Relaxed structures: Hg2Zn3SeTe4

Films of Hg2Zn3SeTe4 with (010) faces were cut to different thicknesses. Each has the bulk's composition, and bare surfaces. Indices refer to the conventional cell of the ordered crystal (Imm2). The in-plane lattice was held at the bulk's, and all atoms relaxed.

The (010) surface of Hg2Zn3SeTe4 (Imm2), 4.3 Å film, relaxed in LDA (Quantum ESPRESSO):
20
Lattice="4.3046 0 0 0 30.5152 0 0 0 15.1636" pbc="T T F"
Te 0 10.756 6.088
Te 0 29.207 6.052
Se 0 17.139 6.348
Te 0 23.162 6.344
Te 0 4.748 6.465
Zn 2.152 18.024 7.114
Hg 2.152 30.467 7.172
Hg 2.152 11.977 7.259
Zn 2.152 5.835 7.363
Zn 2.152 24.149 7.361
Zn 0 8.891 7.803
Zn 0 21.092 7.801
Hg 0 27.235 7.904
Zn 0 2.766 8.05
Hg 0 15.209 7.992
Te 2.152 20.006 8.698
Se 2.152 1.881 8.816
Te 2.152 7.904 8.82
Te 2.152 13.949 9.111
Te 2.152 26.014 9.075

The (010) surface of Hg2Zn3SeTe4 (Imm2), 6.5 Å film, relaxed in LDA (Quantum ESPRESSO):
30
Lattice="4.3046 0 0 0 30.5152 0 0 0 17.3271" pbc="T T F"
Te 0 29.095 6.189
Te 0 4.48 6.348
Te 0 10.379 6.343
Se 0 17.137 6.352
Te 0 22.79 6.372
Zn 2.152 18.117 6.937
Hg 2.152 0.035 6.992
Zn 2.152 5.702 7.014
Hg 2.152 11.9 7.017
Zn 2.152 24.019 7.029
Se 2.152 1.998 8.664
Zn 0 3.287 8.664
Te 2.152 7.668 8.664
Zn 0 9.204 8.664
Te 2.152 14.088 8.664
Hg 0 15.902 8.664
Te 2.152 20.024 8.664
Zn 0 21.545 8.664
Te 2.152 25.991 8.664
Hg 0 27.826 8.664
Hg 2.152 0.035 10.335
Zn 2.152 5.702 10.314
Hg 2.152 11.9 10.31
Zn 2.152 24.019 10.298
Zn 2.152 18.117 10.39
Te 0 4.48 10.979
Te 0 10.379 10.985
Se 0 17.137 10.975
Te 0 22.79 10.955
Te 0 29.095 11.138

The (010) surface of Hg2Zn3SeTe4 (Imm2), 8.7 Å film, relaxed in LDA (Quantum ESPRESSO):
40
Lattice="4.3046 0 0 0 30.5152 0 0 0 19.4907" pbc="T T F"
Se 0 17.157 6.099
Te 0 22.899 6.238
Te 0 29.336 6.226
Te 0 10.267 6.268
Te 0 4.416 6.54
Zn 2.152 18.064 6.803
Hg 2.152 11.74 7.076
Zn 2.152 24.025 7.066
Hg 2.152 0.109 7.324
Zn 2.152 5.6 7.28
Hg 0 15.6 8.16
Zn 0 21.455 8.382
Hg 0 27.624 8.354
Zn 0 9.079 8.545
Te 2.152 19.963 8.525
Te 2.152 13.925 8.677
Zn 0 3.18 8.81
Te 2.152 25.903 8.797
Te 2.152 7.603 8.872
Se 2.152 1.948 9.085
Se 0 17.205 10.406
Te 0 22.861 10.619
Te 0 10.645 10.693
Zn 2.152 18.438 10.681
Te 0 29.182 10.814
Zn 2.152 24.337 10.945
Te 0 4.705 10.966
Zn 2.152 6.198 11.109
Hg 2.152 12.367 11.137
Hg 2.152 0.342 11.331
Hg 0 15.367 12.166
Zn 0 20.857 12.211
Zn 0 8.767 12.424
Hg 0 26.998 12.415
Zn 0 2.807 12.688
Te 2.152 19.674 12.95
Te 2.152 25.524 13.222
Te 2.152 7.642 13.253
Te 2.152 14.078 13.264
Se 2.152 1.899 13.392
